Relaxed structures: Sc2ZrPd

Films of Sc2ZrPd with (110) faces were cut to different thicknesses. Each has the bulk's composition, and bare surfaces. Indices refer to the conventional cell of the ordered crystal (P4/mmm). The in-plane lattice was held at the bulk's, and all atoms relaxed.

Sc2ZrPd (P4/mmm), relaxed in r2SCAN+SOC:
{"group": "P4/mmm", "cell": {"a": 3.317, "c": 7.54}, "sites": [["Pd", "1d", 0.5, 0.5, 0.5], ["Sc", "2g", 0, 0, 0.2877], ["Zr", "1c", 0.5, 0.5, 0]]}

The (110) surface of Sc2ZrPd (P4/mmm), 4.6 Å film, relaxed in r2SCAN:
8
Lattice="7.5424 0 0 0 4.6907 0 0 0 15.3198" pbc="T T F"
Sc 2.145 2.345 6.542
Sc 5.398 2.345 6.542
Zr 0 0 6.726
Pd 3.771 0 6.659
Zr 0 2.345 8.594
Pd 3.771 2.345 8.661
Sc 2.145 0 8.778
Sc 5.398 0 8.778

The (110) surface of Sc2ZrPd (P4/mmm), 4.6 Å film, relaxed in PBEsol:
8
Lattice="7.4148 0 0 0 4.6397 0 0 0 15.3198" pbc="T T F"
Sc 2.094 2.32 6.515
Sc 5.32 2.32 6.515
Pd 3.707 0 6.694
Zr 0 0 6.75
Zr 0 2.32 8.57
Pd 3.707 2.32 8.626
Sc 2.094 0 8.805
Sc 5.32 0 8.805

The (110) surface of Sc2ZrPd (P4/mmm), 4.6 Å film, relaxed in r2SCAN+SOC:
8
Lattice="7.5403 0 0 0 4.6911 0 0 0 15.3198" pbc="T T F"
Sc 2.145 2.346 6.54
Sc 5.396 2.346 6.54
Zr 0 0 6.726
Pd 3.77 0 6.66
Zr 0 2.346 8.594
Pd 3.77 2.346 8.66
Sc 2.145 0 8.779
Sc 5.396 0 8.779

The (110) surface of Sc2ZrPd (P4/mmm), 7.0 Å film, relaxed in r2SCAN:
12
Lattice="7.5424 0 0 0 4.6907 0 0 0 17.6397" pbc="T T F"
Sc 2.161 2.345 6.539
Sc 5.382 2.345 6.539
Pd 3.771 0 6.612
Zr 0 0 6.757
Sc 2.156 0 8.82
Sc 5.386 0 8.82
Zr 0 2.345 8.82
Pd 3.771 2.345 8.82
Zr 0 0 10.883
Pd 3.771 0 11.028
Sc 2.161 2.345 11.101
Sc 5.382 2.345 11.101

The (110) surface of Sc2ZrPd (P4/mmm), 7.0 Å film, relaxed in PBEsol:
12
Lattice="7.4148 0 0 0 4.6397 0 0 0 17.6397" pbc="T T F"
Sc 2.109 2.32 6.544
Sc 5.305 2.32 6.544
Pd 3.707 0 6.629
Zr 0 0 6.772
Sc 2.109 0 8.82
Sc 5.306 0 8.82
Zr 0 2.32 8.82
Pd 3.707 2.32 8.82
Zr 0 0 10.868
Pd 3.707 0 11.01
Sc 2.109 2.32 11.096
Sc 5.305 2.32 11.096

The (110) surface of Sc2ZrPd (P4/mmm), 7.0 Å film, relaxed in r2SCAN+SOC:
12
Lattice="7.5403 0 0 0 4.6911 0 0 0 17.6397" pbc="T T F"
Sc 2.162 2.346 6.536
Sc 5.379 2.346 6.536
Pd 3.77 0 6.611
Zr 0 0 6.758
Sc 2.158 0 8.82
Sc 5.383 0 8.82
Zr 0 2.346 8.82
Pd 3.77 2.346 8.82
Zr 0 0 10.882
Pd 3.77 0 11.028
Sc 2.162 2.346 11.103
Sc 5.379 2.346 11.103

The (110) surface of Sc2ZrPd (P4/mmm), 9.3 Å film, relaxed in r2SCAN:
16
Lattice="7.5424 0 0 0 4.6907 0 0 0 19.9595" pbc="T T F"
Sc 2.177 2.345 6.525
Sc 5.365 2.345 6.525
Pd 3.771 0 6.615
Zr 0 0 6.664
Zr 0 2.345 8.654
Sc 2.147 0 8.787
Sc 5.395 0 8.787
Pd 3.771 2.345 8.804
Pd 3.771 0 11.156
Sc 2.147 2.345 11.172
Sc 5.395 2.345 11.172
Zr 0 0 11.306
Zr 0 2.345 13.296
Pd 3.771 2.345 13.344
Sc 2.177 0 13.435
Sc 5.365 0 13.435

The (110) surface of Sc2ZrPd (P4/mmm), 9.3 Å film, relaxed in PBEsol:
16
Lattice="7.4148 0 0 0 4.6397 0 0 0 19.9595" pbc="T T F"
Sc 2.127 2.32 6.531
Sc 5.287 2.32 6.531
Zr 0 0 6.706
Pd 3.707 0 6.653
Zr 0 2.32 8.665
Sc 2.095 0 8.812
Sc 5.319 0 8.812
Pd 3.707 2.32 8.793
Sc 2.095 2.32 11.147
Sc 5.319 2.32 11.147
Pd 3.707 0 11.167
Zr 0 0 11.295
Zr 0 2.32 13.253
Pd 3.707 2.32 13.306
Sc 2.127 0 13.428
Sc 5.287 0 13.428

The (110) surface of Sc2ZrPd (P4/mmm), 9.3 Å film, relaxed in r2SCAN+SOC:
16
Lattice="7.5403 0 0 0 4.6911 0 0 0 19.9595" pbc="T T F"
Sc 2.176 2.346 6.522
Sc 5.364 2.346 6.522
Pd 3.77 0 6.615
Zr 0 0 6.664
Zr 0 2.346 8.655
Sc 2.147 0 8.786
Sc 5.393 0 8.786
Pd 3.77 2.346 8.802
Pd 3.77 0 11.158
Sc 2.147 2.346 11.173
Sc 5.393 2.346 11.173
Zr 0 0 11.305
Zr 0 2.346 13.295
Pd 3.77 2.346 13.345
Sc 2.176 0 13.437
Sc 5.364 0 13.437

The (110) surface of Sc2ZrPd (P4/mmm), 11.6 Å film, relaxed in r2SCAN:
20
Lattice="7.5424 0 0 0 4.6907 0 0 0 22.2794" pbc="T T F"
Sc 2.164 2.345 6.519
Sc 5.378 2.345 6.519
Pd 3.771 0 6.595
Zr 0 0 6.7
Zr 0 2.345 8.726
Sc 2.158 0 8.792
Sc 5.384 0 8.792
Pd 3.771 2.345 8.78
Zr 0 0 11.14
Pd 3.771 0 11.14
Sc 2.166 2.345 11.14
Sc 5.377 2.345 11.14
Sc 2.158 0 13.487
Sc 5.384 0 13.487
Pd 3.771 2.345 13.499
Zr 0 2.345 13.553
Zr 0 0 15.579
Pd 3.771 0 15.684
Sc 2.164 2.345 15.76
Sc 5.378 2.345 15.76

The (110) surface of Sc2ZrPd (P4/mmm), 11.6 Å film, relaxed in PBEsol:
20
Lattice="7.4148 0 0 0 4.6397 0 0 0 22.2794" pbc="T T F"
Sc 2.113 2.32 6.543
Sc 5.302 2.32 6.543
Pd 3.707 0 6.643
Zr 0 0 6.754
Sc 2.106 0 8.824
Sc 5.309 0 8.824
Zr 0 2.32 8.754
Pd 3.707 2.32 8.792
Zr 0 0 11.14
Pd 3.707 0 11.14
Sc 2.107 2.32 11.14
Sc 5.308 2.32 11.14
Sc 2.106 0 13.456
Sc 5.309 0 13.456
Zr 0 2.32 13.526
Pd 3.707 2.32 13.487
Zr 0 0 15.525
Pd 3.707 0 15.636
Sc 2.113 2.32 15.736
Sc 5.302 2.32 15.736

The (110) surface of Sc2ZrPd (P4/mmm), 11.6 Å film, relaxed in r2SCAN+SOC:
20
Lattice="7.5403 0 0 0 4.6911 0 0 0 22.2794" pbc="T T F"
Sc 2.164 2.346 6.516
Sc 5.376 2.346 6.516
Pd 3.77 0 6.596
Zr 0 0 6.699
Zr 0 2.346 8.725
Sc 2.158 0 8.792
Sc 5.383 0 8.792
Pd 3.77 2.346 8.778
Zr 0 0 11.14
Pd 3.77 0 11.14
Sc 2.165 2.346 11.14
Sc 5.375 2.346 11.14
Sc 2.158 0 13.487
Sc 5.383 0 13.487
Pd 3.77 2.346 13.501
Zr 0 2.346 13.555
Zr 0 0 15.58
Pd 3.77 0 15.684
Sc 2.164 2.346 15.763
Sc 5.376 2.346 15.763
